Tetragonal Na4Ag4SeSTe2 from first principles

This crystal was built from Na2Ag2SeTe (P4mm; itself made from NaCuSe by substitution) by replacing 50% of the Se by S in an ordered pattern.

We optimised the atoms and lattice with plane-wave PBEsol in VASP, keeping the symmetry. We then ran the hybrid HSE06@PBE (GPAW) and r2SCAN (VASP) on the result. For comparison we relaxed it with the machine-learned potential PET-MAD-S 1.6.

Computing times, on virtual CPUs of a shared Intel Xeon server
Method | k-points | One run
PBEsol (VASP) | 5×5×5 | not given
r2SCAN (VASP) | 5×5×5 | not given
HSE06@PBE (GPAW) | 3×3×3 | 5.1 min on 4 CPUs
PET-MAD-S 1.6 | n/a | under 1 s on 1 CPU
One run is the wall time to compute the 12-atom cell from scratch, at fixed geometry with those k-points, plus any analysis of its bands, orbitals and charges, which differs between methods.

Spin-orbit coupling is left out of the properties listed below, though the crystal holds Te. The formation energy's elemental references include the S8 molecule.

Band gap (eV): PBEsol gives 0.10, HSE06@PBE gives 0.96, r2SCAN gives 0.66
Formation energy (eV/atom): PBEsol gives −0.542, PET-MAD-S 1.6 gives −0.690
Volume per atom (Å³): PBEsol gives 22.51, PET-MAD-S 1.6 gives 23.25
Bulk modulus (GPa): PBEsol gives 38, PET-MAD-S 1.6 gives 36
Harmonic-mean electron mass (m_e): r2SCAN gives 0.129
Harmonic-mean hole mass (m_e): r2SCAN gives 0.29

The PBEsol gap is so narrow that the bands may be crossed or inverted.

At 0 K, PBEsol finds no imaginary vibration at the zone centre.

data_Na4Ag4SeSTe2
_symmetry_space_group_name_H-M 'I4mm'
_symmetry_Int_Tables_number 107
_cell_length_a 6.098
_cell_length_b 6.098
_cell_length_c 14.532
_cell_angle_alpha 90
_cell_angle_beta 90
_cell_angle_gamma 90
loop_
_atom_site_label
_atom_site_fract_x
_atom_site_fract_y
_atom_site_fract_z
Na1 0 0.5 0.0865
Na2 0 0 0.4224
Na3 0 0 0.9301
S1 0 0 0.1313
Se1 0 0 0.6264
Ag1 0.2466 0.2466 0.243
Te1 0 0.5 0.3724